Relaxed structures from a DFT study of Cu on Hf's site in HfO2 (Pca21)

They can include metastable forms and reference structures, such as a clean host or a free molecule. Learned potentials proposed many of the starting structures, and made any amorphous part.

A periodic cell (CuHf63O128, charge +1, atomic moments summing to 1.9 μB), relaxed in r2SCAN:
192
Lattice="0 10.0601 10.1175 0 10.0601 -10.1175 -10.4923 10.0601 0" pbc="T T T"
O -1.145 10.218 -8.89
O -3.868 14.943 -8.817
O -6.457 15.281 -8.844
O -9.027 19.878 -8.777
O -1.867 12.911 -8.369
O -7.159 17.943 -8.317
Hf -0.159 8.867 -7.57
Hf -2.762 11.244 -7.596
Hf -5.435 13.921 -7.563
Hf -8.04 16.262 -7.582
O -1.41 10.245 -6.34
O -4.05 14.914 -6.311
O -6.674 15.266 -6.313
O -9.27 19.928 -6.295
O -0.708 7.891 -5.767
O -3.33 12.241 -5.803
O -5.954 12.91 -5.777
O -0.717 12.916 -5.775
O -8.573 17.265 -5.776
O -3.335 17.273 -5.768
O -5.957 17.942 -5.778
O -8.559 22.299 -5.743
Hf -2.45 8.888 -5.057
Hf -5.064 11.232 -5.064
Hf -7.7 13.893 -5.055
Hf -10.315 16.279 -5.07
Hf -10.317 21.295 -5.055
Hf -2.461 13.916 -5.045
Hf -5.082 16.268 -5.038
Hf -7.697 18.949 -5.045
O -1.185 5.237 -3.782
O -3.837 9.872 -3.799
O -1.211 10.243 -3.804
O -6.465 10.251 -3.803
O -9.071 14.91 -3.804
O -3.837 14.902 -3.786
O -6.46 15.267 -3.785
O -1.208 15.261 -3.792
O -9.079 19.934 -3.784
O -3.823 19.927 -3.796
O -6.448 20.319 -3.789
O -9.072 24.966 -3.786
O -1.923 7.873 -3.25
O -4.546 12.235 -3.257
O -9.775 17.268 -3.255
O -1.9 17.918 -3.286
O -7.17 12.902 -3.243
O -1.927 12.906 -3.249
O -4.547 17.265 -3.238
O -7.159 17.961 -3.242
O -9.793 22.293 -3.246
O -7.158 22.984 -3.237
Hf -0.074 3.872 -2.624
Hf -8.06 11.171 -2.589
Hf -2.774 6.186 -2.494
Hf -5.413 8.884 -2.541
Hf -0.179 8.884 -2.535
Hf -2.804 11.233 -2.521
Hf -5.433 13.909 -2.526
Hf -0.178 13.909 -2.519
Hf -8.035 16.293 -2.526
Hf -2.792 16.266 -2.532
Hf -5.414 18.963 -2.518
Hf -8.045 21.297 -2.524
O -1.541 20.162 -1.371
O -4.054 9.866 -1.264
O -1.431 10.226 -1.271
O -6.681 10.285 -1.266
O -9.256 14.944 -1.281
O -4.054 14.887 -1.252
O -6.634 15.322 -1.26
O -1.428 15.266 -1.263
O -9.304 19.927 -1.262
O -4.09 19.977 -1.258
O -6.684 20.315 -1.261
O -9.292 24.956 -1.262
O -1.395 4.957 -1.239
O -0.736 7.817 -0.759
O -8.857 12.409 -0.76
O -10.331 12.637 -0.787
O -3.311 7.171 -0.697
O -5.948 7.911 -0.732
O -3.375 12.248 -0.729
O -6.091 12.885 -0.727
O -0.728 12.902 -0.724
O -8.571 17.27 -0.706
O -3.327 17.272 -0.738
O -0.697 17.916 -0.709
O -5.948 17.962 -0.708
O -8.574 22.297 -0.718
O -3.199 22.32 -0.722
O -5.921 22.982 -0.719
O -8.565 27.314 -0.709
Hf -5.11 6.235 0.012
Hf -7.697 8.888 -0.015
Hf -2.46 8.885 0.003
Hf -5.088 11.234 0.006
Hf -2.46 13.918 0.007
Hf -7.648 14.054 0.045
Hf -10.316 16.257 0.017
Hf -5.044 16.293 -0.002
Hf -7.691 18.952 0.007
Hf -2.434 18.955 -0.008
Hf -10.32 21.296 0.001
Hf -5.06 21.306 0.011
Hf -7.695 23.977 0.002
Hf -10.319 26.311 0.01
Hf -2.588 3.918 0.106
Cu -10.109 11.062 0.35
O -1.205 10.24 1.246
O -1.234 5.236 1.271
O -3.833 9.885 1.255
O -6.452 10.253 1.27
O -9.096 14.898 1.283
O -3.832 14.912 1.276
O -6.459 15.304 1.266
O -1.209 15.274 1.269
O -9.067 19.937 1.258
O -3.79 19.962 1.267
O -6.418 20.312 1.258
O -9.069 24.949 1.267
O -4.54 7.226 1.81
O -1.918 7.901 1.807
O -4.549 12.246 1.804
O -7.174 12.932 1.793
O -1.918 12.912 1.806
O -9.786 17.266 1.798
O -4.525 17.277 1.805
O -7.163 17.961 1.834
O -1.905 17.955 1.832
O -9.786 22.289 1.807
O -4.489 22.346 1.78
O -7.145 22.967 1.8
O -9.786 27.303 1.825
O -9.776 12.18 1.957
Hf -5.422 8.893 2.542
Hf -0.169 8.894 2.524
Hf -2.797 11.236 2.53
Hf -0.169 13.913 2.532
Hf -2.787 16.269 2.543
Hf -5.4 18.951 2.534
Hf -8.032 21.291 2.52
Hf -0.18 3.864 2.556
Hf -2.797 6.246 2.569
Hf -8 11.25 2.588
Hf -5.411 13.922 2.551
Hf -8.051 16.288 2.564
O -1.427 5.207 3.797
O -4.034 9.882 3.79
O -6.646 10.244 3.813
O -1.407 10.248 3.769
O -9.293 14.913 3.809
O -4.035 14.901 3.812
O -6.66 15.282 3.795
O -1.417 15.274 3.804
O -9.27 19.919 3.783
O -4.027 19.939 3.787
O -6.648 20.306 3.785
O -9.289 24.961 3.796
O -0.706 7.876 4.31
O -3.317 12.239 4.344
O -5.953 12.91 4.33
O -0.701 12.92 4.337
O -8.575 17.263 4.348
O -3.328 17.267 4.342
O -5.938 17.946 4.347
O -8.562 22.288 4.298
Hf -7.682 18.939 5.047
Hf -10.315 21.285 5.026
Hf -2.431 8.891 5.067
Hf -5.061 11.237 5.074
Hf -7.691 13.934 5.079
Hf -2.435 13.909 5.082
Hf -10.329 16.276 5.093
Hf -5.058 16.267 5.078
O -1.184 10.247 6.289
O -6.439 15.278 6.325
O -9.072 19.914 6.31
O -3.8 14.905 6.35
O -9.717 22.308 6.761
O -4.52 12.252 6.863
O -1.831 12.903 6.896
O -9.787 17.267 6.884
O -4.516 17.254 6.891
O -7.151 17.946 6.865
Hf -0.181 8.914 7.645
Hf -2.768 11.222 7.581
Hf -5.415 13.917 7.595
Hf -8.053 16.272 7.597
O -4.07 14.921 8.884
O -6.672 15.284 8.858
O -9.25 19.947 8.875

A periodic cell (CuHf63O128, charge +3), relaxed in r2SCAN:
192
Lattice="0 10.0601 10.1175 0 10.0601 -10.1175 -10.4923 10.0601 0" pbc="T T T"
O -3.819 14.894 -8.858
O -6.442 15.281 -8.854
O -1.192 10.167 -8.814
O -1.71 12.873 -8.359
O -7.176 17.97 -8.29
Hf -2.769 11.261 -7.58
Hf -5.418 13.919 -7.579
Hf -8.031 16.246 -7.59
Hf -0.175 8.812 -7.517
O -9.25 19.936 -6.356
O -1.41 10.241 -6.329
O -4.036 14.912 -6.325
O -6.662 15.27 -6.323
O -8.666 22.358 -5.985
O -0.71 7.887 -5.75
O -3.33 12.241 -5.803
O -5.949 12.913 -5.786
O -0.728 12.916 -5.824
O -8.582 17.265 -5.789
O -3.338 17.277 -5.79
O -5.948 17.932 -5.778
Hf -5.073 11.231 -5.064
Hf -7.69 13.9 -5.065
Hf -10.31 16.259 -5.068
Hf -10.327 21.291 -5.069
Hf -2.473 8.881 -5.047
Hf -2.47 13.902 -5.031
Hf -5.076 16.255 -5.044
Hf -7.684 18.908 -5.027
O -1.2 5.243 -3.807
O -3.844 9.871 -3.795
O -1.21 10.248 -3.807
O -6.471 10.256 -3.798
O -9.069 14.913 -3.809
O -3.838 14.891 -3.794
O -6.456 15.262 -3.787
O -1.205 15.258 -3.807
O -9.071 19.944 -3.823
O -3.805 19.938 -3.778
O -6.43 20.294 -3.794
O -9.059 24.965 -3.783
O -4.54 12.236 -3.26
O -1.914 12.899 -3.264
O -9.772 17.267 -3.252
O -1.907 17.917 -3.269
O -9.754 22.314 -3.321
O -7.136 22.944 -3.293
O -1.925 7.89 -3.243
O -7.172 12.898 -3.248
O -4.532 17.259 -3.248
O -7.148 17.948 -3.24
Hf -0.103 3.904 -2.627
Hf -8.051 11.189 -2.594
Hf -2.786 6.2 -2.515
Hf -5.417 8.884 -2.535
Hf -0.178 8.888 -2.537
Hf -2.801 11.228 -2.521
Hf -5.432 13.901 -2.523
Hf -0.161 13.904 -2.53
Hf -2.796 16.233 -2.534
Hf -8.032 16.282 -2.525
Hf -5.391 18.95 -2.515
Hf -8.027 21.281 -2.529
O -1.403 5.139 -1.27
O -4.053 9.869 -1.263
O -1.421 10.238 -1.273
O -6.688 10.263 -1.262
O -9.261 14.919 -1.266
O -4.044 14.88 -1.268
O -6.635 15.319 -1.258
O -1.413 15.261 -1.276
O -9.281 19.927 -1.283
O -4.008 19.938 -1.251
O -6.642 20.31 -1.269
O -9.275 24.948 -1.269
O -1.401 20.216 -1.225
O -0.518 2.848 -0.805
O -3.321 7.187 -0.707
O -5.947 7.886 -0.722
O -0.715 7.87 -0.735
O -3.368 12.239 -0.724
O -8.647 12.35 -0.741
O -6.059 12.902 -0.722
O -0.716 12.895 -0.741
O -3.331 17.229 -0.733
O -8.563 17.258 -0.698
O -0.702 17.913 -0.718
O -5.933 17.956 -0.711
O -8.571 22.294 -0.745
O -3.236 22.303 -0.712
O -5.925 22.965 -0.73
O -8.554 27.3 -0.702
Hf -2.464 3.882 0.045
Hf -5.073 6.185 -0.019
Hf -7.65 8.844 0
Hf -2.455 8.893 0
Cu -10.455 10.257 -0.015
Hf -5.083 11.239 -0.004
O -9.924 12.374 -0.013
Hf -2.451 13.91 0.001
Hf -7.671 14.05 0.038
Hf -10.318 16.288 -0.004
Hf -5.064 16.262 0
Hf -2.5 18.87 0.043
Hf -7.677 18.953 0.004
Hf -10.314 21.288 -0.003
Hf -5.045 21.298 0.008
Hf -7.688 23.96 0.004
Hf -10.311 26.293 -0.003
O -9.113 9.972 1.244
O -1.25 5.278 1.268
O -3.831 9.877 1.263
O -6.433 10.219 1.276
O -1.202 10.251 1.256
O -9.138 14.866 1.314
O -3.85 14.887 1.264
O -6.476 15.275 1.279
O -1.206 15.264 1.257
O -9.064 19.931 1.255
O -3.799 19.95 1.281
O -6.418 20.311 1.258
O -9.065 24.952 1.262
O -4.552 7.193 1.793
O -1.927 7.915 1.822
O -4.582 12.229 1.811
O -7.289 12.877 1.775
O -1.925 12.911 1.806
O -9.797 17.258 1.814
O -4.527 17.273 1.786
O -1.919 17.91 1.836
O -7.161 17.953 1.823
O -9.776 22.294 1.797
O -4.458 22.339 1.783
O -7.133 22.964 1.798
O -9.772 27.323 1.799
Hf -2.83 6.255 2.527
Hf -5.382 8.862 2.545
Hf -0.17 8.9 2.532
Hf -2.797 11.236 2.529
Hf -0.169 13.905 2.527
Hf -2.811 16.231 2.539
Hf -5.404 18.946 2.535
Hf -8.035 21.291 2.525
Hf -0.258 4.049 2.625
Hf -7.893 11.141 2.59
Hf -5.437 13.903 2.552
Hf -8.057 16.299 2.568
O -1.423 5.24 3.785
O -4.034 9.876 3.805
O -6.628 10.224 3.816
O -1.416 10.258 3.792
O -4.067 14.888 3.794
O -9.309 14.954 3.839
O -6.689 15.254 3.799
O -1.421 15.27 3.791
O -9.278 19.935 3.786
O -4.026 19.942 3.79
O -6.648 20.307 3.787
O -9.282 24.961 3.785
O -3.332 12.245 4.339
O -5.999 12.863 4.305
O -0.702 12.923 4.345
O -8.574 17.28 4.349
O -3.333 17.252 4.341
O -5.947 17.94 4.336
O -8.571 22.287 4.323
O -0.701 7.901 4.352
Hf -7.679 18.948 5.048
Hf -10.321 21.297 5.045
Hf -2.452 8.895 5.058
Hf -5.039 11.236 5.093
Hf -7.715 13.912 5.059
Hf -2.446 13.916 5.068
Hf -10.314 16.304 5.113
Hf -5.074 16.264 5.076
O -1.203 10.251 6.341
O -3.818 14.902 6.326
O -6.449 15.26 6.319
O -9.085 19.906 6.313
O -9.747 22.302 6.825
O -4.488 12.235 6.88
O -1.866 12.928 6.887
O -9.768 17.245 6.889
O -4.537 17.256 6.882
O -7.157 17.945 6.867
Hf -0.199 8.838 7.552
Hf -2.757 11.253 7.604
Hf -5.408 13.911 7.587
Hf -8.016 16.25 7.6
O -6.645 15.262 8.849
O -9.241 19.866 8.814
O -4.03 14.89 8.856

A periodic cell (CuHf63O128, charge -2, atomic moments summing to 1 μB), relaxed in r2SCAN:
192
Lattice="0 10.0601 10.1175 0 10.0601 -10.1175 -10.4923 10.0601 0" pbc="T T T"
O -1.241 10.302 -8.91
O -3.844 14.903 -8.852
O -6.458 15.282 -8.853
O -9.093 19.973 -8.868
O -1.932 12.956 -8.255
O -7.176 17.957 -8.281
Hf -0.166 8.964 -7.661
Hf -2.775 11.226 -7.623
Hf -5.419 13.918 -7.585
Hf -8.052 16.278 -7.575
O -1.392 10.267 -6.349
O -4.047 14.902 -6.322
O -6.671 15.269 -6.322
O -9.268 19.907 -6.323
O -0.699 7.897 -5.784
O -3.315 12.226 -5.768
O -5.945 12.912 -5.773
O -8.568 17.25 -5.754
O -3.339 17.267 -5.788
O -5.956 17.945 -5.774
O -0.696 12.959 -5.681
O -8.508 22.243 -5.638
Hf -2.423 8.891 -5.076
Hf -5.062 11.23 -5.059
Hf -5.075 16.264 -5.053
Hf -7.703 18.948 -5.061
Hf -10.299 21.305 -5.074
Hf -7.7 13.908 -5.038
Hf -2.458 13.911 -5.038
Hf -10.33 16.274 -5.046
O -1.2 5.202 -3.781
O -3.819 9.87 -3.805
O -6.443 10.231 -3.801
O -1.202 10.254 -3.812
O -9.065 14.907 -3.79
O -3.831 14.908 -3.789
O -6.448 15.273 -3.791
O -1.201 15.268 -3.78
O -9.085 19.924 -3.794
O -3.833 19.923 -3.8
O -6.461 20.309 -3.794
O -9.07 24.963 -3.773
O -1.915 7.885 -3.258
O -1.907 17.907 -3.301
O -4.541 12.228 -3.247
O -7.165 12.905 -3.237
O -1.936 12.924 -3.214
O -9.794 17.264 -3.239
O -4.549 17.264 -3.247
O -7.177 17.944 -3.247
O -9.808 22.276 -3.213
O -7.17 22.99 -3.213
Hf -0.18 3.801 -2.475
Hf -2.788 6.197 -2.524
Hf -5.415 8.887 -2.527
Hf -0.176 8.89 -2.537
Hf -8.091 11.207 -2.479
Hf -2.797 11.228 -2.532
Hf -5.434 13.905 -2.521
Hf -0.177 13.912 -2.518
Hf -8.049 16.256 -2.523
Hf -2.793 16.271 -2.521
Hf -5.432 18.944 -2.527
Hf -8.053 21.296 -2.533
O -1.547 20.152 -1.391
O -1.423 5.217 -1.255
O -4.024 9.865 -1.272
O -1.415 10.246 -1.278
O -6.61 10.279 -1.264
O -9.292 14.91 -1.26
O -4.051 14.895 -1.259
O -6.675 15.268 -1.264
O -1.425 15.267 -1.259
O -9.297 19.93 -1.271
O -4.108 19.947 -1.266
O -6.695 20.302 -1.266
O -9.292 24.946 -1.253
O -0.723 2.857 -0.698
O -3.331 7.205 -0.722
O -5.957 7.888 -0.731
O -0.71 7.884 -0.722
O -8.602 12.227 -0.71
O -3.331 12.229 -0.719
O -5.954 12.921 -0.707
O -0.71 12.915 -0.705
O -8.586 17.263 -0.718
O -3.339 17.268 -0.729
O -5.966 17.937 -0.718
O -0.7 17.918 -0.709
O -8.575 22.29 -0.709
O -3.342 22.282 -0.712
O -5.957 22.98 -0.714
O -8.542 27.265 -0.665
Hf -2.421 3.821 0.019
Hf -5.077 6.205 0
Hf -7.728 8.923 -0.017
Hf -2.451 8.885 -0.004
Hf -5.076 11.226 -0.003
Hf -7.718 13.89 0.006
Hf -2.457 13.915 0.006
Hf -10.331 16.253 0.006
Hf -5.075 16.26 0.002
Hf -7.706 18.938 0.001
Hf -2.446 18.971 -0.006
Hf -10.32 21.294 -0.004
Hf -5.091 21.296 0.005
Hf -7.7 23.982 0.005
Hf -10.311 26.327 0.02
Cu -10.266 11.422 0.167
O -1.21 10.247 1.247
O -9.082 19.933 1.25
O -1.221 5.242 1.272
O -3.832 9.876 1.256
O -6.454 10.244 1.258
O -9.087 14.893 1.273
O -3.826 14.91 1.266
O -6.455 15.282 1.268
O -1.208 15.278 1.274
O -3.853 19.926 1.255
O -6.465 20.303 1.263
O -9.076 24.955 1.282
O -4.545 7.208 1.802
O -1.926 7.89 1.805
O -4.543 12.238 1.813
O -7.159 12.917 1.812
O -1.921 12.916 1.811
O -9.784 17.262 1.807
O -4.538 17.263 1.812
O -7.166 17.944 1.815
O -1.907 17.967 1.818
O -9.791 22.291 1.807
O -4.54 22.292 1.814
O -7.16 22.974 1.805
O -9.79 27.339 1.819
O -9.763 12.259 2.163
Hf -2.803 6.197 2.528
Hf -5.432 8.887 2.529
Hf -0.177 8.884 2.519
Hf -8.059 11.238 2.54
Hf -2.803 11.234 2.53
Hf -5.422 13.92 2.534
Hf -0.173 13.918 2.539
Hf -8.046 16.257 2.539
Hf -2.785 16.281 2.534
Hf -5.415 18.948 2.528
Hf -8.043 21.293 2.523
Hf -0.186 3.872 2.585
O -1.432 5.233 3.817
O -4.041 9.876 3.785
O -6.651 10.246 3.796
O -1.415 10.242 3.767
O -9.279 14.911 3.823
O -4.038 14.909 3.792
O -6.66 15.281 3.796
O -1.421 15.281 3.8
O -9.282 19.933 3.762
O -4.022 19.93 3.781
O -6.655 20.31 3.787
O -9.302 24.967 3.804
O -0.697 7.885 4.319
O -3.326 12.232 4.339
O -5.94 12.927 4.345
O -0.71 12.915 4.331
O -8.571 17.27 4.345
O -3.323 17.268 4.341
O -5.941 17.948 4.335
O -8.571 22.303 4.314
Hf -10.315 21.285 5.043
Hf -2.44 8.88 5.059
Hf -5.077 11.232 5.058
Hf -7.689 13.918 5.088
Hf -2.442 13.914 5.069
Hf -10.32 16.28 5.095
Hf -5.068 16.267 5.064
Hf -7.69 18.955 5.064
O -1.201 10.25 6.279
O -3.823 14.905 6.322
O -6.441 15.274 6.325
O -9.079 19.959 6.267
O -9.785 22.294 6.841
O -4.56 12.234 6.86
O -1.927 12.907 6.866
O -9.783 17.265 6.888
O -4.535 17.262 6.87
O -7.157 17.939 6.861
Hf -0.168 8.924 7.635
Hf -2.799 11.216 7.595
Hf -5.412 13.915 7.598
Hf -8.046 16.276 7.615
O -9.129 19.757 8.747
O -4.039 14.906 8.849
O -6.658 15.271 8.853

A periodic cell (CuHf63O128, atomic moments summing to 0.9 μB), relaxed in r2SCAN:
192
Lattice="0 10.0601 10.1175 0 10.0601 -10.1175 -10.4923 10.0601 0" pbc="T T T"
O -1.148 10.334 -8.943
O -3.834 14.901 -8.855
O -6.458 15.289 -8.848
O -7.203 17.988 -8.291
O -1.927 12.961 -8.241
Hf -0.169 8.928 -7.63
Hf -2.793 11.256 -7.591
Hf -5.43 13.923 -7.576
Hf -8.05 16.275 -7.575
O -1.402 10.26 -6.363
O -9.258 19.921 -6.353
O -4.05 14.907 -6.322
O -6.676 15.272 -6.318
O -0.698 7.9 -5.792
O -3.33 12.231 -5.769
O -5.956 12.918 -5.764
O -8.577 17.255 -5.762
O -3.345 17.271 -5.787
O -5.959 17.942 -5.786
O -8.56 22.297 -5.763
O -0.706 12.94 -5.73
Hf -2.438 8.891 -5.071
Hf -5.077 11.232 -5.052
Hf -7.698 18.941 -5.057
Hf -10.313 21.298 -5.075
Hf -7.708 13.908 -5.039
Hf -2.46 13.915 -5.038
Hf -10.333 16.273 -5.045
Hf -5.08 16.265 -5.049
O -1.192 5.201 -3.766
O -3.83 9.868 -3.8
O -6.458 10.243 -3.79
O -1.208 10.248 -3.82
O -9.083 14.891 -3.777
O -3.837 14.904 -3.789
O -6.459 15.268 -3.79
O -1.205 15.263 -3.784
O -9.084 19.932 -3.811
O -3.834 19.922 -3.799
O -6.459 20.306 -3.794
O -9.072 24.967 -3.78
O -1.916 7.873 -3.265
O -7.173 17.94 -3.252
O -1.907 17.907 -3.3
O -9.797 22.286 -3.252
O -4.553 12.229 -3.242
O -7.188 12.907 -3.215
O -1.933 12.915 -3.232
O -9.788 17.26 -3.241
O -4.551 17.261 -3.247
O -7.17 22.976 -3.246
Hf -0.147 3.808 -2.499
Hf -2.781 6.183 -2.51
Hf -5.412 8.88 -2.531
Hf -0.181 8.885 -2.539
Hf -8.079 11.183 -2.501
Hf -2.802 11.23 -2.529
Hf -5.439 13.91 -2.523
Hf -0.177 13.907 -2.521
Hf -8.046 16.262 -2.522
Hf -2.795 16.268 -2.528
Hf -5.43 18.946 -2.525
Hf -8.05 21.292 -2.529
O -1.545 20.157 -1.389
O -4.031 9.861 -1.267
O -1.421 10.236 -1.279
O -6.629 10.261 -1.263
O -4.058 14.891 -1.255
O -6.666 15.278 -1.258
O -1.429 15.266 -1.259
O -9.301 19.926 -1.274
O -4.104 19.946 -1.262
O -6.693 20.303 -1.263
O -9.293 24.95 -1.258
O -1.408 5.119 -1.234
O -9.273 14.887 -1.246
O -3.323 7.188 -0.716
O -5.957 7.886 -0.724
O -0.723 7.854 -0.741
O -3.354 12.238 -0.721
O -6.017 12.895 -0.713
O -0.721 12.909 -0.715
O -8.582 17.255 -0.713
O -3.338 17.272 -0.736
O -5.966 17.94 -0.719
O -0.707 17.916 -0.717
O -8.582 22.296 -0.722
O -3.317 22.281 -0.709
O -5.957 22.977 -0.719
O -8.554 27.287 -0.692
O -0.62 2.783 -0.601
O -8.617 12.175 -0.599
Hf -5.078 6.195 -0.006
Hf -7.711 8.899 -0.034
Hf -2.454 8.883 -0.002
Hf -5.074 11.22 0.002
Hf -7.703 13.944 0.034
Hf -2.459 13.917 0.009
Hf -10.321 16.257 0.013
Hf -5.071 16.27 0
Hf -7.703 18.941 0.004
Hf -2.449 18.965 -0.029
Hf -10.321 21.294 -0.002
Hf -5.085 21.298 0.005
Hf -7.703 23.98 0.006
Hf -10.317 26.322 0.006
Hf -2.445 3.806 0.055
Cu -10.18 11.373 0.254
O -9.109 9.974 1.211
O -1.212 10.247 1.246
O -1.218 5.248 1.286
O -3.837 9.876 1.258
O -6.461 10.252 1.265
O -9.09 14.904 1.291
O -3.827 14.918 1.271
O -6.461 15.281 1.264
O -1.21 15.294 1.277
O -9.076 19.94 1.255
O -3.806 19.953 1.26
O -6.445 20.303 1.265
O -9.079 24.967 1.279
O -4.557 7.205 1.802
O -1.928 7.894 1.807
O -4.547 12.243 1.807
O -7.162 12.938 1.831
O -1.921 12.922 1.814
O -9.785 17.272 1.803
O -4.531 17.275 1.803
O -7.161 17.95 1.819
O -1.911 18.005 1.818
O -9.79 22.297 1.808
O -4.538 22.308 1.812
O -7.162 22.976 1.807
O -9.782 27.356 1.801
O -9.78 12.245 2.023
Hf -2.809 6.214 2.535
Hf -5.423 8.887 2.533
Hf -0.178 8.893 2.523
Hf -7.997 11.244 2.546
Hf -2.802 11.238 2.532
Hf -5.408 13.928 2.545
Hf -0.174 13.919 2.542
Hf -2.786 16.288 2.536
Hf -5.408 18.952 2.535
Hf -8.044 21.296 2.53
Hf -0.198 3.918 2.582
Hf -8.047 16.281 2.552
O -1.433 5.232 3.814
O -4.041 9.88 3.787
O -6.649 10.253 3.803
O -1.414 10.251 3.77
O -9.292 14.928 3.823
O -4.033 14.916 3.797
O -6.66 15.287 3.796
O -1.423 15.284 3.809
O -9.284 19.934 3.776
O -4.032 19.941 3.788
O -6.658 20.312 3.791
O -9.299 24.972 3.804
O -0.704 7.888 4.318
O -3.325 12.238 4.343
O -5.951 12.922 4.342
O -0.704 12.919 4.346
O -8.574 17.274 4.349
O -3.327 17.275 4.334
O -5.942 17.951 4.341
O -8.576 22.298 4.328
Hf -10.319 21.284 5.05
Hf -2.443 8.885 5.058
Hf -5.07 11.237 5.069
Hf -7.69 13.936 5.078
Hf -2.438 13.913 5.081
Hf -10.327 16.293 5.103
Hf -5.063 16.27 5.071
Hf -7.689 18.953 5.061
O -1.203 10.246 6.283
O -3.817 14.904 6.327
O -6.443 15.275 6.324
O -9.078 19.942 6.29
O -4.548 12.236 6.864
O -1.903 12.906 6.898
O -9.784 17.269 6.889
O -4.526 17.253 6.88
O -7.155 17.941 6.865
O -9.778 22.275 6.873
Hf -0.184 8.919 7.629
Hf -2.795 11.212 7.59
Hf -5.415 13.912 7.596
Hf -8.046 16.271 7.605
O -9.187 19.82 8.792
O -4.041 14.896 8.854
O -6.662 15.27 8.853
